Relaxed structures: SnGeSe4

One point defect at a time was put into SnGeSe4: Se vacancy (site 3 of 4); Se-on-Sn antisite; Ge interstitial. The perfect cell has 36 atoms. Its lattice was held, and the atoms relaxed.

SnGeSe4 (Pc), relaxed in HSE06:
{"group": "Pc", "cell": {"a": 6.571, "b": 8.711, "c": 6.57, "beta": 97.28}, "sites": [["Ge", "2a", 0.4987, 0.3823, 0.9894], ["Se", "2a", 0.1185, 0.1264, 0.3923], ["Se", "2a", 0.1426, 0.3817, 0.88], ["Se", "2a", 0.6188, 0.1434, 0.8826], ["Se", "2a", 0.6195, 0.3899, 0.346], ["Sn", "2a", 0.0018, 0.1329, 0.0097]]}

A neutral Se vacancy (site 3 of 4) in SnGeSe4 (Pc), 36-atom cell, relaxed in HSE06:
35
Lattice="7.4155 0 -6.5036 -6.5714 -8.7108 -0.0118 -5.7273 8.7108 -6.5273" pbc="T T T"
Se -2.505 1.138 -12.051
Sn 1.281 3.245 -9.879
Ge -2.029 1.096 -9.717
Sn -5.315 3.245 -9.745
Se 0.376 5.483 -9.083
Se 0.231 1.086 -9.031
Se 3.675 3.05 -8.981
Se -6.255 1.044 -8.851
Se -2.898 3.153 -8.934
Se -2.916 -0.922 -8.813
Se -2.941 7.727 -8.786
Sn -5.8 -3.181 -6.589
Sn 0.862 -3.226 -6.564
Sn -6.239 5.83 -6.596
Ge 4.49 -1.391 -6.494
Ge -2.441 -1.017 -6.483
Ge -9.177 -0.929 -6.444
Se -6.627 3.4 -5.854
Se -3.368 -3.087 -5.801
Se -0.176 -1.028 -5.795
Se -0.052 3.235 -5.848
Se -0.055 -5.441 -5.723
Se 3.277 -3.289 -5.742
Se -6.947 -1.1 -5.656
Se -3.837 5.918 -5.662
Se 3.776 0.698 -5.578
Se -3.345 0.948 -5.494
Sn -6.106 -5.583 -3.375
Ge -2.704 -7.81 -3.215
Ge -2.847 0.965 -3.17
Se -3.641 -5.689 -2.717
Se -6.95 -3.329 -2.565
Se -0.572 -3.209 -2.607
Se -0.586 0.976 -2.483
Se -3.676 -1.072 -2.249

A neutral Se-on-Sn antisite in SnGeSe4 (Pc), 36-atom cell, relaxed in HSE06:
36
Lattice="7.4155 0 -6.5036 -6.5714 -8.7108 -0.0118 -5.7273 8.7108 -6.5273" pbc="T T T"
Se 0.477 7.541 -12.262
Se -2.471 0.918 -12.06
Sn -5.247 3.081 -9.952
Sn 1.267 3.266 -9.886
Ge -1.98 1.037 -9.73
Se -6.344 0.98 -8.998
Se 0.27 1.103 -9.009
Se -2.884 3.088 -8.994
Se 3.666 3.141 -9.009
Se 0.448 5.502 -8.999
Se -2.952 -0.904 -8.791
Se -2.917 7.717 -8.767
Se 0.386 -3.271 -8.716
Sn -5.777 5.484 -6.746
Sn -5.596 -3.178 -6.524
Ge -8.98 -1.079 -6.451
Ge 3.971 -1.002 -6.495
Ge -2.337 -0.897 -6.489
Se 0.627 -3.242 -6.345
Se -0.068 -0.688 -6.038
Se 0.378 -5.8 -5.931
Se -6.651 3.268 -5.872
Se 2.981 -3.094 -5.812
Se -3.393 5.566 -5.822
Se -3.167 -3.008 -5.731
Se -6.752 -1.077 -5.659
Se -0.031 3.361 -5.643
Se -3.412 1.005 -5.531
Se 3.173 0.993 -5.49
Ge -2.862 -7.714 -3.177
Sn -6.146 -5.526 -3.163
Ge -2.898 1.06 -3.222
Se -0.456 -3.346 -2.73
Se -0.655 0.985 -2.475
Se -3.716 -5.631 -2.424
Se -3.864 -0.927 -2.318

A neutral Ge interstitial in SnGeSe4 (Pc), 36-atom cell, relaxed in HSE06:
37
Lattice="7.4155 0 -6.5036 -6.5714 -8.7108 -0.0118 -5.7273 8.7108 -6.5273" pbc="T T T"
Se 0.621 7.826 -12.498
Se -2.592 0.956 -12.029
Ge -4.218 4.811 -10.259
Ge -1.985 1.06 -9.731
Sn 1.223 3.176 -9.665
Se -6.415 0.628 -9.614
Se 0.272 0.912 -9.038
Se -2.724 3.157 -8.981
Se 3.688 3.173 -9.045
Se 0.466 5.517 -9.049
Se -3.025 -0.861 -8.758
Se -3.196 7.757 -8.749
Sn -5.279 2.19 -7.774
Sn 0.796 -3.237 -6.828
Sn -5.73 -3.109 -6.571
Ge 4.075 -1.026 -6.6
Sn -5.835 5.573 -6.558
Ge -9.113 -1.024 -6.486
Ge -2.403 -1.019 -6.464
Se 3.312 -3.217 -6.237
Se -0.13 -1.056 -5.854
Se -0.058 3.314 -5.924
Se -6.859 -0.966 -5.775
Se -3.333 -3.049 -5.7
Se -3.422 5.604 -5.727
Se 2.951 0.794 -5.599
Se -6.986 3.49 -5.558
Se -3.2 1.021 -5.532
Se 0.313 -5.265 -5.446
Sn -6.151 -5.549 -3.45
Ge -2.962 -7.807 -3.317
Ge -2.833 1.083 -3.189
Se -7.13 -3.303 -2.781
Se -3.73 -5.653 -2.665
Se -3.814 -0.903 -2.411
Se -0.602 1.067 -2.448
Se -0.628 -4.15 -2.302
